Relaxed structures: MgPb4S3Se2

Shear strain was applied to MgPb4S3Se2 between [001] and [010]. The strain is the decrease of the right angle between them, in hundredths of a radian. Indices refer to the conventional cell of the ordered crystal (Cm). Only the atoms relaxed in the strained cells.

MgPb4S3Se2 (Cm), +1.5% shear strain between [001] and [010], relaxed in r2SCAN (VASP):
10
Lattice="-0.0313 -4.1668 0 -3.4256 2.0577 -6.0368 6.9702 2.1355 -6.0298" pbc="T T T"
Se 1.624 0.04 -9.844
Pb 3.472 2.11 -8.376
Pb 0.072 -0.012 -7.28
S 4.942 0.043 -7.005
Pb 6.82 2.13 -6.087
S 1.905 -2.084 -5.808
Mg 3.405 0.024 -4.876
Se -1.706 -0.01 -4.808
Pb 0.181 -2.084 -3.632
S 2.048 0.014 -2.614

MgPb4S3Se2 (Cm), +1.5% shear strain between [001] and [010], relaxed in PBE (VASP):
10
Lattice="-0.0315 -4.1947 0 -3.4381 2.0715 -6.074 7.0081 2.1498 -6.0741" pbc="T T T"
Se 1.632 0.04 -9.899
Pb 3.495 2.124 -8.433
Pb 0.075 -0.013 -7.326
S 4.983 0.043 -7.053
Pb 6.861 2.146 -6.128
S 1.927 -2.098 -5.858
Mg 3.421 0.025 -4.914
Se -1.71 -0.01 -4.837
Pb 0.184 -2.099 -3.663
S 2.048 0.013 -2.63

MgPb4S3Se2 (Cm), +3% shear strain between [001] and [010], relaxed in r2SCAN (VASP):
10
Lattice="-0.0626 -4.1668 0 -3.4099 2.032 -6.0368 6.9858 2.1876 -6.0298" pbc="T T T"
Se 1.635 0.086 -9.838
Pb 3.484 2.134 -8.38
Pb 0.067 -0.028 -7.284
S 4.946 0.089 -7.001
Pb 6.83 2.174 -6.093
S 1.895 -2.079 -5.803
Mg 3.396 0.042 -4.88
Se -1.7 -0.016 -4.806
Pb 0.16 -2.088 -3.634
S 2.052 0.03 -2.611

MgPb4S3Se2 (Cm), +3% shear strain between [001] and [010], relaxed in PBE (VASP):
10
Lattice="-0.0629 -4.1947 0 -3.4223 2.0456 -6.074 7.0238 2.2022 -6.0741" pbc="T T T"
Se 1.641 0.085 -9.894
Pb 3.508 2.148 -8.436
Pb 0.071 -0.031 -7.329
S 4.986 0.09 -7.05
Pb 6.872 2.191 -6.132
S 1.915 -2.093 -5.854
Mg 3.414 0.045 -4.918
Se -1.705 -0.017 -4.835
Pb 0.163 -2.103 -3.665
S 2.051 0.028 -2.627

MgPb4S3Se2 (Cm), +4.5% shear strain between [001] and [010], relaxed in r2SCAN (VASP):
10
Lattice="-0.0939 -4.1668 -0.0001 -3.3943 2.0062 -6.0368 7.0015 2.2397 -6.0298" pbc="T T T"
Se 1.669 0.156 -9.82
Pb 3.492 2.155 -8.391
Pb 0.054 -0.058 -7.296
S 4.956 0.148 -6.985
Pb 6.827 2.208 -6.106
S 1.895 -2.067 -5.788
Mg 3.365 0.033 -4.895
Se -1.683 -0.012 -4.803
Pb 0.126 -2.101 -3.641
S 2.062 0.049 -2.604

MgPb4S3Se2 (Cm), +4.5% shear strain between [001] and [010], relaxed in PBE (VASP):
10
Lattice="-0.0944 -4.1947 0 -3.4066 2.0196 -6.074 7.0396 2.2547 -6.0741" pbc="T T T"
Se 1.674 0.156 -9.876
Pb 3.515 2.169 -8.446
Pb 0.055 -0.066 -7.342
S 4.998 0.149 -7.036
Pb 6.871 2.227 -6.144
S 1.916 -2.077 -5.839
Mg 3.386 0.041 -4.932
Se -1.689 -0.013 -4.832
Pb 0.13 -2.117 -3.672
S 2.06 0.046 -2.62
